Relaxed structures: Ni3Fe

The crystal structure of Ni3Fe was changed from Pm-3m to P63/mmc or Pmmm. The composition was held, and the atoms and the lattice relaxed within each structure's symmetry.

Ni3Fe (Pm-3m), spin-polarized, relaxed in r2SCAN (our DFT code):
{"group": "Pm-3m", "cell": {"a": 3.514}, "sites": [["Fe", "1a", 0, 0, 0], ["Ni", "3c", 0, 0.5, 0.5]]}

Ni3Fe (Pm-3m), spin-polarized, relaxed in r2SCAN-L (VASP):
{"group": "Pm-3m", "cell": {"a": 3.525}, "sites": [["Fe", "1a", 0, 0, 0], ["Ni", "3c", 0, 0.5, 0.5]]}

Ni3Fe (Pm-3m), spin-polarized, relaxed in r2SCAN+rVV10 (our DFT code):
{"group": "Pm-3m", "cell": {"a": 3.502}, "sites": [["Fe", "1a", 0, 0, 0], ["Ni", "3c", 0, 0.5, 0.5]]}

Ni3Fe (Pm-3m), spin-polarized, relaxed in HSE06 (our DFT code):
{"group": "Pm-3m", "cell": {"a": 3.558}, "sites": [["Fe", "1a", 0, 0, 0], ["Ni", "3c", 0, 0.5, 0.5]]}

Ni3Fe (P63/mmc), spin-polarized, relaxed in r2SCAN (our DFT code):
{"group": "P6_3/mmc", "cell": {"a": 4.977, "c": 4.041}, "sites": [["Fe", "2d", "1/3", "2/3", 0.75], ["Ni", "6h", 0.1648, 0.3296, 0.25]]}

Ni3Fe (P63/mmc), spin-polarized, relaxed in r2SCAN-L (VASP):
{"group": "P6_3/mmc", "cell": {"a": 4.996, "c": 4.048}, "sites": [["Fe", "2d", "1/3", "2/3", 0.75], ["Ni", "6h", 0.1653, 0.3307, 0.25]]}

Ni3Fe (P63/mmc), spin-polarized, relaxed in HSE06 (our DFT code):
{"group": "P6_3/mmc", "cell": {"a": 5.022, "c": 4.11}, "sites": [["Fe", "2d", "1/3", "2/3", 0.75], ["Ni", "6h", 0.1647, 0.3294, 0.25]]}

Ni3Fe (Pmmm), spin-polarized, relaxed in r2SCAN (our DFT code):
{"group": "Pmmm", "cell": {"a": 2.485, "b": 3.5, "c": 4.991}, "sites": [["Fe", "1a", 0, 0, 0], ["Ni", "1c", 0, 0, 0.5], ["Ni", "2t", 0.5, 0.5, 0.2561]]}

Ni3Fe (Pmmm), spin-polarized, relaxed in LDA (VASP):
{"group": "Pmmm", "cell": {"a": 2.425, "b": 3.454, "c": 4.876}, "sites": [["Fe", "1a", 0, 0, 0], ["Ni", "1c", 0, 0, 0.5], ["Ni", "2t", 0.5, 0.5, 0.2517]]}

Ni3Fe (Pmmm), spin-polarized, relaxed in r2SCAN-L (VASP):
{"group": "Pmmm", "cell": {"a": 2.482, "b": 3.525, "c": 4.998}, "sites": [["Fe", "1a", 0, 0, 0], ["Ni", "1c", 0, 0, 0.5], ["Ni", "2t", 0.5, 0.5, 0.2547]]}

Ni3Fe (Pmmm), spin-polarized, relaxed in r2SCAN+rVV10 (our DFT code):
{"group": "Pmmm", "cell": {"a": 2.476, "b": 3.488, "c": 4.973}, "sites": [["Fe", "1a", 0, 0, 0], ["Ni", "1c", 0, 0, 0.5], ["Ni", "2t", 0.5, 0.5, 0.256]]}

Ni3Fe (Pmmm), spin-polarized, relaxed in HSE06 (our DFT code):
{"group": "Pmmm", "cell": {"a": 2.538, "b": 3.45, "c": 5.164}, "sites": [["Fe", "1a", 0, 0, 0], ["Ni", "1c", 0, 0, 0.5], ["Ni", "2t", 0.5, 0.5, 0.2525]]}
